Crystal record: AgInSSe (P3m1)

AgInSSe was modelled from AuInSSe (P3m1; itself made from CdSe by substitution) by replacing Au by Ag.

Method
Structure relaxed by PBE+D3(BJ) in the program VASP.

Computing times, on virtual CPUs of a shared server
Method | k-points | One run
PBE+D3(BJ) (VASP) | 10×10×5 | 1.8 min on 1 CPU
One run is the wall time to compute the 4-atom cell from scratch, at fixed geometry with those k-points, plus any analysis of its bands, orbitals and charges, which differs between methods.

A machine-learned potential finds that this structure, once disturbed, distorts and gains at least 16 meV per atom. The density of states is a broadened average over interpolated bands, and can be 20% or more from the value at the Fermi level itself. The formation energy's elemental references include the S8 molecule. The Fermi velocity is from interpolated bands, which at times puts it 10 to 20% too low. A review of the runs doubts the density of states, as the k-mesh, or the interpolation on it, may be too coarse.

Properties
Property | PBE+D3(BJ)
Formation energy (eV/atom) | −0.296
Volume per atom (Å³) | 26.31
Density of states at E_F (states/eV per atom) | 0.25
Mean Fermi velocity (10⁵ m/s) | 2.3

It has no band gap in PBE+D3(BJ), and the states at the Fermi level are mainly Se p and Ag d.

Structure
The crystal is trigonal (P3m1). Its primitive cell in fractional coordinates:
a, b, c = 4.193, 4.193, 6.91 Å; α, β, γ = 90°, 90°, 120°
S 0.6667 0.3333 0.3672
Se 0 0 0.8765
In 0 0 0.5107
Ag 0.6667 0.3333 0.9973